Relaxed structures: Ge2Si

One point defect at a time was put into Ge2Si: Si vacancy (site 3 of 4); Ge vacancy (site 5 of 8); Si-on-Ge antisite (site 8 of 8). The perfect cell has 48 atoms. Its lattice was held, and the atoms relaxed.

Ge2Si (Pmm2), relaxed in r2SCAN:
{"group": "Pmm2", "cell": {"a": 3.955, "b": 3.956, "c": 16.73}, "sites": [["Ge", "1a", 0, 0, 0.9955], ["Ge", "1b", 0, 0.5, 0.2525], ["Ge", "1b", 0, 0.5, 0.5877], ["Ge", "1c", 0.5, 0, 0.0813], ["Ge", "1c", 0.5, 0, 0.4163], ["Ge", "1d", 0.5, 0.5, 0.1666], ["Ge", "1d", 0.5, 0.5, 0.502], ["Ge", "1d", 0.5, 0.5, 0.8314], ["Si", "1a", 0, 0, 0.3343], ["Si", "1a", 0, 0, 0.6699], ["Si", "1b", 0, 0.5, 0.9137], ["Si", "1c", 0.5, 0, 0.7488]]}

Ge2Si (Pmm2), relaxed in PBEsol:
{"group": "Pmm2", "cell": {"a": 3.953, "b": 3.955, "c": 16.702}, "sites": [["Ge", "1a", 0, 0, 0.9952], ["Ge", "1b", 0, 0.5, 0.2526], ["Ge", "1b", 0, 0.5, 0.588], ["Ge", "1c", 0.5, 0, 0.0812], ["Ge", "1c", 0.5, 0, 0.4164], ["Ge", "1d", 0.5, 0.5, 0.1666], ["Ge", "1d", 0.5, 0.5, 0.5021], ["Ge", "1d", 0.5, 0.5, 0.8312], ["Si", "1a", 0, 0, 0.3344], ["Si", "1a", 0, 0, 0.6701], ["Si", "1b", 0, 0.5, 0.9135], ["Si", "1c", 0.5, 0, 0.7487]]}

A neutral Si vacancy (site 3 of 4) in Ge2Si (Pmm2), 48-atom cell, relaxed in r2SCAN:
{"group": "Fmm2", "cell": {"a": 7.912, "b": 15.818, "c": 33.461}, "sites": [["Ge", "4a", 0, 0, 0.4968], ["Ge", "4a", 0, 0, 0.9974], ["Ge", "8b", 0.25, 0.25, 0.1271], ["Ge", "8b", 0.25, 0.25, 0.2933], ["Ge", "8c", 0, 0.1227, 0.2102], ["Ge", "8c", 0, 0.1245, 0.709], ["Ge", "8c", 0, 0.125, 0.5401], ["Ge", "8c", 0, 0.126, 0.0401], ["Ge", "8c", 0, 0.249, 0.4961], ["Ge", "8d", 0.2291, 0, 0.8011], ["Ge", "8d", 0.2498, 0, 0.1261], ["Ge", "16e", 0.2457, 0.1235, 0.9134], ["Ge", "16e", 0.2464, 0.1207, 0.7532], ["Ge", "16e", 0.25, 0.1256, 0.0832], ["Si", "4a", 0, 0, 0.1677], ["Si", "4a", 0, 0, 0.3345], ["Si", "4a", 0, 0, 0.6673], ["Si", "8b", 0.25, 0.25, 0.4547], ["Si", "8c", 0, 0.1225, 0.87], ["Si", "8c", 0, 0.1241, 0.3742], ["Si", "8c", 0, 0.2489, 0.1687], ["Si", "8c", 0, 0.2492, 0.3341], ["Si", "8d", 0.2486, 0, 0.9559]]}

A neutral Si vacancy (site 3 of 4) in Ge2Si (Pmm2), 48-atom cell, relaxed in PBEsol:
{"group": "Fmm2", "cell": {"a": 7.91, "b": 15.814, "c": 33.404}, "sites": [["Ge", "4a", 0, 0, 0.0027], ["Ge", "4a", 0, 0, 0.5036], ["Ge", "8b", 0.25, 0.25, 0.2065], ["Ge", "8b", 0.25, 0.25, 0.3722], ["Ge", "8c", 0, 0.1213, 0.7885], ["Ge", "8c", 0, 0.1241, 0.2906], ["Ge", "8c", 0, 0.1252, 0.4602], ["Ge", "8c", 0, 0.1268, 0.9603], ["Ge", "8c", 0, 0.2484, 0.5048], ["Ge", "8d", 0.2142, 0, 0.1953], ["Ge", "8d", 0.2496, 0, 0.874], ["Ge", "16e", 0.2428, 0.1229, 0.0876], ["Ge", "16e", 0.2448, 0.1187, 0.2457], ["Ge", "16e", 0.2499, 0.1261, 0.9168], ["Si", "4a", 0, 0, 0.3327], ["Si", "4a", 0, 0, 0.6665], ["Si", "4a", 0, 0, 0.8322], ["Si", "8b", 0.25, 0.25, 0.0465], ["Si", "8c", 0, 0.1167, 0.133], ["Si", "8c", 0, 0.1234, 0.626], ["Si", "8c", 0, 0.248, 0.8303], ["Si", "8c", 0, 0.2497, 0.6656], ["Si", "8d", 0.2482, 0, 0.0446]]}

A neutral Ge vacancy (site 5 of 8) in Ge2Si (Pmm2), 48-atom cell, relaxed in r2SCAN:
{"group": "Fmm2", "cell": {"a": 7.912, "b": 15.818, "c": 33.461}, "sites": [["Ge", "4a", 0, 0, 0.1664], ["Ge", "4a", 0, 0, 0.3345], ["Ge", "4a", 0, 0, 0.6659], ["Ge", "8b", 0.25, 0.25, 0.0396], ["Ge", "8b", 0.25, 0.25, 0.2107], ["Ge", "8b", 0.25, 0.25, 0.3767], ["Ge", "8c", 0, 0.1251, 0.1232], ["Ge", "8c", 0, 0.1261, 0.6233], ["Ge", "8c", 0, 0.2488, 0.1674], ["Ge", "8c", 0, 0.25, 0.8341], ["Ge", "8d", 0.2204, 0, 0.8679], ["Ge", "8d", 0.249, 0, 0.7091], ["Ge", "8d", 0.2497, 0, 0.5407], ["Ge", "16e", 0.2449, 0.123, 0.7538], ["Ge", "16e", 0.2461, 0.1204, 0.9165], ["Si", "4a", 0, 0, 0.4988], ["Si", "4a", 0, 0, 0.9992], ["Si", "8c", 0, 0.119, 0.7974], ["Si", "8c", 0, 0.1224, 0.4576], ["Si", "8c", 0, 0.1237, 0.2924], ["Si", "8c", 0, 0.1246, 0.9591], ["Si", "8c", 0, 0.2487, 0.4977], ["Si", "16e", 0.2499, 0.1257, 0.5818]]}

A neutral Ge vacancy (site 5 of 8) in Ge2Si (Pmm2), 48-atom cell, relaxed in PBEsol:
{"group": "Fmm2", "cell": {"a": 7.91, "b": 15.814, "c": 33.404}, "sites": [["Ge", "4a", 0, 0, 0.3342], ["Ge", "4a", 0, 0, 0.6641], ["Ge", "4a", 0, 0, 0.8334], ["Ge", "8b", 0.25, 0.25, 0.1235], ["Ge", "8b", 0.25, 0.25, 0.2881], ["Ge", "8b", 0.25, 0.25, 0.4611], ["Ge", "8c", 0, 0.1253, 0.8768], ["Ge", "8c", 0, 0.127, 0.3766], ["Ge", "8c", 0, 0.2483, 0.8319], ["Ge", "8c", 0, 0.2491, 0.1663], ["Ge", "8d", 0.2053, 0, 0.135], ["Ge", "8d", 0.2487, 0, 0.2906], ["Ge", "8d", 0.2494, 0, 0.4593], ["Ge", "16e", 0.2419, 0.1222, 0.2451], ["Ge", "16e", 0.2449, 0.1187, 0.0843], ["Si", "4a", 0, 0, 0.0008], ["Si", "4a", 0, 0, 0.5015], ["Si", "8c", 0, 0.1124, 0.1996], ["Si", "8c", 0, 0.1212, 0.5434], ["Si", "8c", 0, 0.123, 0.7073], ["Si", "8c", 0, 0.1242, 0.0413], ["Si", "8c", 0, 0.248, 0.5033], ["Si", "16e", 0.2499, 0.1262, 0.4184]]}

A neutral Si-on-Ge antisite (site 8 of 8) in Ge2Si (Pmm2), 48-atom cell, relaxed in r2SCAN:
{"group": "Fmm2", "cell": {"a": 7.912, "b": 15.818, "c": 33.461}, "sites": [["Ge", "4a", 0, 0, 0.1657], ["Ge", "4a", 0, 0, 0.3331], ["Ge", "4a", 0, 0, 0.8332], ["Ge", "8b", 0.25, 0.25, 0.0411], ["Ge", "8b", 0.25, 0.25, 0.2083], ["Ge", "8b", 0.25, 0.25, 0.3758], ["Ge", "8c", 0, 0.123, 0.6235], ["Ge", "8c", 0, 0.1252, 0.1228], ["Ge", "8c", 0, 0.2495, 0.6657], ["Ge", "8c", 0, 0.2497, 0.3329], ["Ge", "8d", 0.2465, 0, 0.7076], ["Ge", "8d", 0.2499, 0, 0.376], ["Ge", "8d", 0.2499, 0, 0.0407], ["Ge", "16e", 0.2494, 0.1246, 0.751], ["Ge", "16e", 0.25, 0.1252, 0.4188], ["Si", "4a", 0, 0, 0.4994], ["Si", "4a", 0, 0, 0.6657], ["Si", "4a", 0, 0, 0.9994], ["Si", "8c", 0, 0.1245, 0.2918], ["Si", "8c", 0, 0.1249, 0.7921], ["Si", "8c", 0, 0.1251, 0.96], ["Si", "8c", 0, 0.1253, 0.46], ["Si", "8c", 0, 0.2498, 0.9997], ["Si", "16e", 0.2494, 0.1247, 0.5821]]}

A neutral Si-on-Ge antisite (site 8 of 8) in Ge2Si (Pmm2), 48-atom cell, relaxed in PBEsol:
{"group": "Fmm2", "cell": {"a": 7.91, "b": 15.814, "c": 33.404}, "sites": [["Ge", "4a", 0, 0, 0.1667], ["Ge", "4a", 0, 0, 0.6668], ["Ge", "4a", 0, 0, 0.8344], ["Ge", "8b", 0.25, 0.25, 0.1241], ["Ge", "8b", 0.25, 0.25, 0.2917], ["Ge", "8b", 0.25, 0.25, 0.459], ["Ge", "8c", 0, 0.1229, 0.3766], ["Ge", "8c", 0, 0.1252, 0.8774], ["Ge", "8c", 0, 0.2495, 0.3344], ["Ge", "8c", 0, 0.2497, 0.6671], ["Ge", "8d", 0.2464, 0, 0.2925], ["Ge", "8d", 0.2499, 0, 0.6239], ["Ge", "8d", 0.2499, 0, 0.9594], ["Ge", "16e", 0.2494, 0.1246, 0.249], ["Ge", "16e", 0.25, 0.1252, 0.581], ["Si", "4a", 0, 0, 0.0007], ["Si", "4a", 0, 0, 0.3344], ["Si", "4a", 0, 0, 0.5006], ["Si", "8c", 0, 0.1245, 0.7082], ["Si", "8c", 0, 0.1249, 0.2079], ["Si", "8c", 0, 0.1251, 0.0399], ["Si", "8c", 0, 0.1253, 0.5399], ["Si", "8c", 0, 0.2497, 0.0003], ["Si", "16e", 0.2493, 0.1246, 0.418]]}
